Relaxed structures: Ba5CaMg4

In Ba5CaMg4, one Mg atom in 16 (site 2 of 2) was replaced by Al, Ag or In. All runs used one cell of 40 atoms, in which the atoms and the lattice relaxed.

Ba5CaMg4 (P4/mmm), relaxed in r2SCAN:
{"group": "P4/mmm", "cell": {"a": 4.341, "c": 23.6}, "sites": [["Ba", "1a", 0, 0, 0], ["Ba", "2g", 0, 0, 0.1892], ["Ba", "2g", 0, 0, 0.3756], ["Ca", "1d", 0.5, 0.5, 0.5], ["Mg", "2h", 0.5, 0.5, 0.0936], ["Mg", "2h", 0.5, 0.5, 0.2844]]}

Ba5CaMg4 (P4/mmm), relaxed in PBEsol:
{"group": "P4/mmm", "cell": {"a": 4.258, "c": 22.814}, "sites": [["Ba", "1a", 0, 0, 0], ["Ba", "2g", 0, 0, 0.19], ["Ba", "2g", 0, 0, 0.3778], ["Ca", "1d", 0.5, 0.5, 0.5], ["Mg", "2h", 0.5, 0.5, 0.0943], ["Mg", "2h", 0.5, 0.5, 0.2858]]}

Al substituting for Mg (site 2 of 2) in Ba5CaMg4 (P4/mmm), 1 in 16, relaxed in r2SCAN:
{"group": "I4mm", "cell": {"a": 8.666, "c": 46.925}, "sites": [["Al", "2a", 0, 0, 0.3931], ["Ba", "8c", 0.2408, 0.2408, 0.3463], ["Ba", "8c", 0.2428, 0.2428, 0.4358], ["Ba", "8c", 0.2483, 0.2483, 0.751], ["Ba", "8c", 0.2496, 0.2496, 0.0615], ["Ba", "8c", 0.2496, 0.2496, 0.1555], ["Ca", "2a", 0, 0, 0.4998], ["Ca", "2a", 0, 0, 0.9981], ["Ca", "4b", 0, 0.5, 0.4987], ["Mg", "2a", 0, 0, 0.1076], ["Mg", "2a", 0, 0, 0.2045], ["Mg", "2a", 0, 0, 0.2955], ["Mg", "2a", 0, 0, 0.6074], ["Mg", "2a", 0, 0, 0.7029], ["Mg", "2a", 0, 0, 0.8], ["Mg", "2a", 0, 0, 0.8912], ["Mg", "4b", 0, 0.5, 0.1075], ["Mg", "4b", 0, 0.5, 0.2036], ["Mg", "4b", 0, 0.5, 0.2983], ["Mg", "4b", 0, 0.5, 0.3917]]}

Al substituting for Mg (site 2 of 2) in Ba5CaMg4 (P4/mmm), 1 in 16, relaxed in PBEsol:
{"group": "I4mm", "cell": {"a": 8.495, "c": 45.371}, "sites": [["Al", "2a", 0, 0, 0.3938], ["Ba", "8c", 0.2404, 0.2404, 0.3468], ["Ba", "8c", 0.2427, 0.2427, 0.437], ["Ba", "8c", 0.2478, 0.2478, 0.751], ["Ba", "8c", 0.2496, 0.2496, 0.1551], ["Ba", "8c", 0.2498, 0.2498, 0.0603], ["Ca", "2a", 0, 0, 0.4996], ["Ca", "2a", 0, 0, 0.998], ["Ca", "4b", 0, 0.5, 0.4986], ["Mg", "2a", 0, 0, 0.1068], ["Mg", "2a", 0, 0, 0.2042], ["Mg", "2a", 0, 0, 0.2959], ["Mg", "2a", 0, 0, 0.6068], ["Mg", "2a", 0, 0, 0.7025], ["Mg", "2a", 0, 0, 0.8005], ["Mg", "2a", 0, 0, 0.8919], ["Mg", "4b", 0, 0.5, 0.1067], ["Mg", "4b", 0, 0.5, 0.2034], ["Mg", "4b", 0, 0.5, 0.2985], ["Mg", "4b", 0, 0.5, 0.3926]]}

Ag substituting for Mg (site 2 of 2) in Ba5CaMg4 (P4/mmm), 1 in 16, relaxed in r2SCAN:
{"group": "I4mm", "cell": {"a": 8.65, "c": 47.087}, "sites": [["Ag", "2a", 0, 0, 0.3925], ["Ba", "8c", 0.242, 0.242, 0.3464], ["Ba", "8c", 0.2435, 0.2435, 0.436], ["Ba", "8c", 0.2479, 0.2479, 0.7507], ["Ba", "8c", 0.249, 0.249, 0.0615], ["Ba", "8c", 0.2493, 0.2493, 0.1555], ["Ca", "2a", 0, 0, 0.5004], ["Ca", "2a", 0, 0, 0.9978], ["Ca", "4b", 0, 0.5, 0.4985], ["Mg", "2a", 0, 0, 0.1073], ["Mg", "2a", 0, 0, 0.205], ["Mg", "2a", 0, 0, 0.2949], ["Mg", "2a", 0, 0, 0.6073], ["Mg", "2a", 0, 0, 0.7029], ["Mg", "2a", 0, 0, 0.8001], ["Mg", "2a", 0, 0, 0.8918], ["Mg", "4b", 0, 0.5, 0.1076], ["Mg", "4b", 0, 0.5, 0.2035], ["Mg", "4b", 0, 0.5, 0.2985], ["Mg", "4b", 0, 0.5, 0.3919]]}

Ag substituting for Mg (site 2 of 2) in Ba5CaMg4 (P4/mmm), 1 in 16, relaxed in PBEsol:
{"group": "I4mm", "cell": {"a": 8.472, "c": 45.629}, "sites": [["Ag", "2a", 0, 0, 0.3935], ["Ba", "8c", 0.2406, 0.2406, 0.3468], ["Ba", "8c", 0.2432, 0.2432, 0.437], ["Ba", "8c", 0.2473, 0.2473, 0.7507], ["Ba", "8c", 0.249, 0.249, 0.0604], ["Ba", "8c", 0.2491, 0.2491, 0.1551], ["Ca", "2a", 0, 0, 0.5003], ["Ca", "2a", 0, 0, 0.9978], ["Ca", "4b", 0, 0.5, 0.4985], ["Mg", "2a", 0, 0, 0.1067], ["Mg", "2a", 0, 0, 0.2047], ["Mg", "2a", 0, 0, 0.295], ["Mg", "2a", 0, 0, 0.6067], ["Mg", "2a", 0, 0, 0.7024], ["Mg", "2a", 0, 0, 0.8008], ["Mg", "2a", 0, 0, 0.8921], ["Mg", "4b", 0, 0.5, 0.1069], ["Mg", "4b", 0, 0.5, 0.2032], ["Mg", "4b", 0, 0.5, 0.2988], ["Mg", "4b", 0, 0.5, 0.3925]]}

In substituting for Mg (site 2 of 2) in Ba5CaMg4 (P4/mmm), 1 in 16, relaxed in r2SCAN:
{"group": "I4mm", "cell": {"a": 8.679, "c": 46.974}, "sites": [["Ba", "8c", 0.2433, 0.2433, 0.3458], ["Ba", "8c", 0.2453, 0.2453, 0.4364], ["Ba", "8c", 0.2487, 0.2487, 0.7507], ["Ba", "8c", 0.2497, 0.2497, 0.1554], ["Ba", "8c", 0.2499, 0.2499, 0.0617], ["Ca", "2a", 0, 0, 0.5], ["Ca", "2a", 0, 0, 0.9989], ["Ca", "4b", 0, 0.5, 0.4991], ["In", "2a", 0, 0, 0.3931], ["Mg", "2a", 0, 0, 0.1076], ["Mg", "2a", 0, 0, 0.2042], ["Mg", "2a", 0, 0, 0.2954], ["Mg", "2a", 0, 0, 0.6076], ["Mg", "2a", 0, 0, 0.7029], ["Mg", "2a", 0, 0, 0.799], ["Mg", "2a", 0, 0, 0.8914], ["Mg", "4b", 0, 0.5, 0.1076], ["Mg", "4b", 0, 0.5, 0.2035], ["Mg", "4b", 0, 0.5, 0.2978], ["Mg", "4b", 0, 0.5, 0.3918]]}

In substituting for Mg (site 2 of 2) in Ba5CaMg4 (P4/mmm), 1 in 16, relaxed in PBEsol:
{"group": "I4mm", "cell": {"a": 8.512, "c": 45.395}, "sites": [["Ba", "8c", 0.2435, 0.2435, 0.3462], ["Ba", "8c", 0.2454, 0.2454, 0.4376], ["Ba", "8c", 0.2486, 0.2486, 0.7507], ["Ba", "8c", 0.2497, 0.2497, 0.155], ["Ba", "8c", 0.25, 0.25, 0.5606], ["Ca", "2a", 0, 0, 0.4998], ["Ca", "2a", 0, 0, 0.9989], ["Ca", "4b", 0, 0.5, 0.4992], ["In", "2a", 0, 0, 0.3937], ["Mg", "2a", 0, 0, 0.107], ["Mg", "2a", 0, 0, 0.2038], ["Mg", "2a", 0, 0, 0.2959], ["Mg", "2a", 0, 0, 0.607], ["Mg", "2a", 0, 0, 0.7025], ["Mg", "2a", 0, 0, 0.7993], ["Mg", "2a", 0, 0, 0.8921], ["Mg", "4b", 0, 0.5, 0.1069], ["Mg", "4b", 0, 0.5, 0.2032], ["Mg", "4b", 0, 0.5, 0.298], ["Mg", "4b", 0, 0.5, 0.3926]]}
